Relaxed structures: SiC

The amount of Cl in SiC was varied, by putting it in place of one C atom (site 3 of 4) in cells of 64 and 16 atoms. In each cell the atoms and the lattice relaxed.

SiC (P63mc), relaxed in MS1 (VASP):
{"group": "P6_3mc", "cell": {"a": 3.086, "c": 20.181}, "sites": [["C", "2a", 0, 0, 0.0938], ["C", "2b", "1/3", "2/3", 0.2187], ["C", "2b", "1/3", "2/3", 0.4689], ["C", "2b", "1/3", "2/3", 0.8441], ["Si", "2a", 0, 0, 0.0001], ["Si", "2b", "1/3", "2/3", 0.125], ["Si", "2b", "1/3", "2/3", 0.3752], ["Si", "2b", "1/3", "2/3", 0.7501]]}

Cl substituting for C (site 3 of 4) in SiC (P63mc), 3.12% Cl, relaxed in r2SCAN (VASP) (doubtful: the cell, or its vacuum, may be too small for this result):
{"group": "P3m1", "cell": {"a": 6.195, "c": 20.257}, "sites": [["C", "1a", 0, 0, 0.218], ["C", "1a", 0, 0, 0.8449], ["C", "1b", "1/3", "2/3", 0.0932], ["C", "1b", "1/3", "2/3", 0.5942], ["C", "1c", "2/3", "1/3", 0.3428], ["C", "1c", "2/3", "1/3", 0.722], ["C", "1c", "2/3", "1/3", 0.9692], ["C", "3d", 0.0005, 0.5002, 0.8453], ["C", "3d", 0.0098, 0.5049, 0.4666], ["C", "3d", 0.1666, 0.3332, 0.9692], ["C", "3d", 0.167, 0.3341, 0.7202], ["C", "3d", 0.1688, 0.3376, 0.341], ["C", "3d", 0.3317, 0.1658, 0.5981], ["C", "3d", 0.3331, 0.1666, 0.0932], ["C", "3d", 0.5006, 0.0012, 0.2168], ["Cl", "1a", 0, 0, 0.4672], ["Si", "1a", 0, 0, 0.1231], ["Si", "1a", 0, 0, 0.3553], ["Si", "1a", 0, 0, 0.7516], ["Si", "1b", "1/3", "2/3", 0.5007], ["Si", "1b", "1/3", "2/3", 0.9998], ["Si", "1c", "2/3", "1/3", 0.2475], ["Si", "1c", "2/3", "1/3", 0.6302], ["Si", "1c", "2/3", "1/3", 0.8761], ["Si", "3d", 0.0003, 0.5001, 0.7522], ["Si", "3d", 0.1666, 0.3333, 0.8762], ["Si", "3d", 0.1676, 0.3353, 0.6274], ["Si", "3d", 0.1688, 0.3375, 0.2458], ["Si", "3d", 0.3332, 0.1666, 0.9997], ["Si", "3d", 0.4149, 0.2075, 0.5096], ["Si", "3d", 0.5003, 0.0005, 0.1228], ["Si", "3d", 0.5007, 0.0015, 0.3734]]}

Cl substituting for C (site 3 of 4) in SiC (P63mc), 3.12% Cl, relaxed in PBEsol (VASP) (doubtful: the cell, or its vacuum, may be too small for this result):
{"group": "P3m1", "cell": {"a": 6.2, "c": 20.267}, "sites": [["C", "1a", 0, 0, 0.2182], ["C", "1a", 0, 0, 0.845], ["C", "1b", "1/3", "2/3", 0.0933], ["C", "1b", "1/3", "2/3", 0.5942], ["C", "1c", "2/3", "1/3", 0.3427], ["C", "1c", "2/3", "1/3", 0.7222], ["C", "1c", "2/3", "1/3", 0.9693], ["C", "3d", 0.0005, 0.5002, 0.8454], ["C", "3d", 0.0098, 0.5049, 0.4664], ["C", "3d", 0.1666, 0.3332, 0.9693], ["C", "3d", 0.167, 0.3341, 0.7203], ["C", "3d", 0.1691, 0.3383, 0.3409], ["C", "3d", 0.3316, 0.1658, 0.5981], ["C", "3d", 0.333, 0.1665, 0.0933], ["C", "3d", 0.5007, 0.0013, 0.2168], ["Cl", "1a", 0, 0, 0.4668], ["Si", "1a", 0, 0, 0.1232], ["Si", "1a", 0, 0, 0.3545], ["Si", "1a", 0, 0, 0.7516], ["Si", "1b", "1/3", "2/3", 0.5007], ["Si", "1b", "1/3", "2/3", 0.9999], ["Si", "1c", "2/3", "1/3", 0.2476], ["Si", "1c", "2/3", "1/3", 0.6302], ["Si", "1c", "2/3", "1/3", 0.8762], ["Si", "3d", 0.0003, 0.5002, 0.7522], ["Si", "3d", 0.1666, 0.3333, 0.8762], ["Si", "3d", 0.1677, 0.3354, 0.6275], ["Si", "3d", 0.1689, 0.3378, 0.2457], ["Si", "3d", 0.3331, 0.1666, 0.9998], ["Si", "3d", 0.4132, 0.2066, 0.5095], ["Si", "3d", 0.5002, 0.0005, 0.1228], ["Si", "3d", 0.5007, 0.0014, 0.3733]]}

Cl substituting for C (site 3 of 4) in SiC (P63mc), 3.12% Cl, relaxed in MS1 (VASP) (doubtful: the cell, or its vacuum, may be too small for this result):
{"group": "P3m1", "cell": {"a": 6.21, "c": 20.306}, "sites": [["C", "1a", 0, 0, 0.218], ["C", "1a", 0, 0, 0.845], ["C", "1b", "1/3", "2/3", 0.0932], ["C", "1b", "1/3", "2/3", 0.5941], ["C", "1c", "2/3", "1/3", 0.3427], ["C", "1c", "2/3", "1/3", 0.7221], ["C", "1c", "2/3", "1/3", 0.9693], ["C", "3d", 0.0005, 0.5003, 0.8454], ["C", "3d", 0.0102, 0.5051, 0.4664], ["C", "3d", 0.1666, 0.3332, 0.9693], ["C", "3d", 0.167, 0.3341, 0.7202], ["C", "3d", 0.1689, 0.3379, 0.341], ["C", "3d", 0.3317, 0.1658, 0.5981], ["C", "3d", 0.3331, 0.1666, 0.0932], ["C", "3d", 0.5006, 0.0012, 0.2167], ["Cl", "1a", 0, 0, 0.4669], ["Si", "1a", 0, 0, 0.1231], ["Si", "1a", 0, 0, 0.3551], ["Si", "1a", 0, 0, 0.7516], ["Si", "1b", "1/3", "2/3", 0.5006], ["Si", "1b", "1/3", "2/3", 0.9999], ["Si", "1c", "2/3", "1/3", 0.2475], ["Si", "1c", "2/3", "1/3", 0.6304], ["Si", "1c", "2/3", "1/3", 0.8762], ["Si", "3d", 0.0003, 0.5002, 0.7522], ["Si", "3d", 0.1667, 0.3333, 0.8763], ["Si", "3d", 0.1677, 0.3354, 0.6274], ["Si", "3d", 0.1688, 0.3375, 0.2458], ["Si", "3d", 0.3332, 0.1666, 0.9998], ["Si", "3d", 0.4152, 0.2076, 0.5095], ["Si", "3d", 0.5002, 0.0005, 0.1228], ["Si", "3d", 0.5007, 0.0015, 0.3733]]}

Cl substituting for C (site 3 of 4) in SiC (P63mc), 12.5% Cl, relaxed in r2SCAN (VASP):
16
Lattice="3.0816 0 0 -1.5408 2.6687 0 0 0 23.0351" pbc="T T T"
C 0 0 1.839
Si 0 1.779 2.461
C 0 1.779 4.353
Si 1.541 0.89 4.98
C 1.541 0.89 6.879
Si 0 1.779 7.488
Cl 0 1.779 9.516
Si 0 0 12.914
C 0 0 14.811
Si 1.541 0.89 15.43
C 1.541 0.89 17.324
Si 0 1.779 17.951
C 0 1.779 19.848
Si 1.541 0.89 20.468
C 1.541 0.89 22.36
Si 0 0 22.982

Cl substituting for C (site 3 of 4) in SiC (P63mc), 12.5% Cl, relaxed in PBEsol (VASP):
16
Lattice="3.0812 0 0 -1.5406 2.6684 0 0 0 23.0544" pbc="T T T"
C 0 0 1.84
Si 0 1.779 2.463
C 0 1.779 4.356
Si 1.541 0.889 4.984
C 1.541 0.889 6.884
Si 0 1.779 7.494
Cl 0 1.779 9.528
Si 0 0 12.926
C 0 0 14.822
Si 1.541 0.889 15.443
C 1.541 0.889 17.338
Si 0 1.779 17.965
C 0 1.779 19.863
Si 1.541 0.889 20.485
C 1.541 0.889 22.378
Si 0 0 23.001

Cl substituting for C (site 3 of 4) in SiC (P63mc), 12.5% Cl, relaxed in MS1 (VASP):
16
Lattice="3.0908 0 0 -1.5454 2.6767 0 0 0 23.5272" pbc="T T T"
C 0 0 1.836
Si 0 1.784 2.461
C 0 1.784 4.355
Si 1.545 0.892 4.985
C 1.545 0.892 6.887
Si 0 1.784 7.498
Cl 0 1.784 9.525
Si 0 0 13.381
C 0 0 15.277
Si 1.545 0.892 15.899
C 1.545 0.892 17.796
Si 0 1.784 18.425
C 0 1.784 20.326
Si 1.545 0.892 20.949
C 1.545 0.892 22.843
Si 0 0 23.469

Cl substituting for C (site 3 of 4) in SiC (P63mc), 12.5% Cl, relaxed in HSE06 (VASP):
16
Lattice="3.0759 0 0 -1.538 2.6638 0 0 0 23.0059" pbc="T T T"
C 0 0 1.835
Si 0 1.776 2.455
C 0 1.776 4.343
Si 1.538 0.888 4.968
C 1.538 0.888 6.863
Si 0 1.776 7.471
Cl 0 1.776 9.495
Si 0 0 12.906
C 0 0 14.799
Si 1.538 0.888 15.419
C 1.538 0.888 17.308
Si 0 1.776 17.933
C 0 1.776 19.826
Si 1.538 0.888 20.443
C 1.538 0.888 22.332
Si 0 0 22.952
